Relaxed structures: SnGe3P4

The Sn and Ge atoms of SnGe3P4 were arranged in different patterns on the sites that they share. All patterns used one cell of 16 atoms with 8 of these sites, and the atoms and the lattice relaxed.

SnGe3P4 (Pm), relaxed in r2SCAN+D3(BJ) (VASP):
{"group": "Pm", "cell": {"a": 6.412, "b": 3.691, "c": 8.007, "beta": 105.19}, "sites": [["Ge", "1a", 0.0586, 0, 0.1764], ["Ge", "1b", 0.4518, 0.5, 0.8409], ["Ge", "1b", 0.555, 0.5, 0.1624], ["P", "1a", 0.2537, 0, 0.7035], ["P", "1a", 0.7621, 0, 0.2993], ["P", "1b", 0.2713, 0.5, 0.3026], ["P", "1b", 0.7132, 0.5, 0.6882], ["Sn", "1a", 0.9451, 0, 0.839]]}

SnGe3P4 (Pm), relaxed in rev-vdW-DF2 (VASP):
{"group": "Pm", "cell": {"a": 6.467, "b": 3.724, "c": 7.943, "beta": 105.43}, "sites": [["Ge", "1a", 0.0599, 0, 0.1803], ["Ge", "1b", 0.4506, 0.5, 0.8371], ["Ge", "1b", 0.5559, 0.5, 0.1659], ["P", "1a", 0.2511, 0, 0.6948], ["P", "1a", 0.7645, 0, 0.3077], ["P", "1b", 0.274, 0.5, 0.3114], ["P", "1b", 0.7106, 0.5, 0.6796], ["Sn", "1a", 0.9441, 0, 0.8356]]}

SnGe3P4 (R-3m), relaxed in rev-vdW-DF2 (VASP):
{"group": "R-3m", "cell": {"a": 7.469, "c": 22.953}, "sites": [["Ge", "18h", 0.0023, 0.5011, 0.5547], ["P", "6c", 0, 0, 0.2662], ["P", "18h", 0.0218, 0.5109, 0.7288], ["Sn", "6c", 0, 0, 0.4397]]}
